TaNbMoP3 (Cm)

TaNbMoP3 was modelled from TaWMoP3 (Cm; itself made from MoP by substitution) by replacing W by Nb.

The geometry is from r2SCAN (our DFT code, 500 eV cutoff) under symmetry constraints. Values from PBEsol (our DFT code) follow a separate relaxation.

Computing times, on virtual CPUs of a shared AMD EPYC server
Method | k-points | One run
r2SCAN (our DFT code) | 12×12×6 | 2.2 min on 1 CPU
PBEsol (our DFT code) | 12×12×6 | 84 s on 1 CPU
MS-PBEl (VASP) | 12×12×6 | not given
SCAN (GPAW) | 12×12×6 | not given
HSE06 (our DFT code) | 10×10×5 | 88 s on 4 CPUs
One run is the wall time to compute the 6-atom cell from scratch, at fixed geometry with those k-points, plus any analysis of its bands, orbitals and charges, which differs between methods.

The formation energy's elemental references include orthorhombic P. The plasma energy is the unscreened one, from the bands' slopes on the Fermi surface, which was sampled on a fine grid of its own, and not on the k-mesh. It is not the plasmon's energy, which is shifted by transitions between bands. Among metals that have been measured, Drude fits to optical data mostly come within 10% of such values for simple and noble metals. They are up to about 40% lower for transition metals and their compounds, and lower still for strongly correlated ones. The mean over directions is a root mean square. Spin-orbit coupling can matter with Ta: in tests on metals with 5d elements, it lowered the plasma energy by 5% typically and 17% at most. The resistivity is only the part that phonons cause in a perfect, ordered crystal, by the Boltzmann equation with harmonic phonons and no thermal expansion. In tests, half of 74 compounds measured 1.1 to 2 times r2SCAN's value, or 1.2 to 2.1 times PBEsol's, in part from their defects. A quarter measured more, carbides often several times as much, and a few about a third less than was computed. Spin-orbit coupling is left out, and can matter with Ta: in tests with Ta, W, Re, Ir and Pt, leaving it out put the resistivity 4 to 36% low. The mean over directions is the inverse of the mean conductivity, and is near a polycrystal's value.

Property | r2SCAN | PBEsol
Formation energy (eV/atom) | −0.928 | −0.952
Volume per atom (Å³) | 15.40 | 15.05
Resistivity from phonons at 300 K (mean over directions), in μΩ cm | 23.2 | 20.6
Drude plasma energy (mean over directions), in eV | 3.52 | 3.63

It has no band gap in r2SCAN, and the states at the Fermi level are mainly Mo d, Nb d and Ta d. It has none in HSE06 either.

At 0 K, r2SCAN finds no imaginary vibration in a supercell of 192 atoms.

The crystal is monoclinic (Cm). Its primitive cell in POSCAR format:
TaNbMoP3
1.0
4.3434 -1.6473 0.0061
4.3434 1.6473 0.0061
-1.3366 0 6.4541
P Mo Ta Nb
3 1 1 1
Direct
0.0544 0.0544 0.3846
0.3925 0.3925 0.7266
0.72 0.72 0.0549
0.9992 0.9992 0.9998
0.333 0.333 0.3336
0.6676 0.6676 0.6671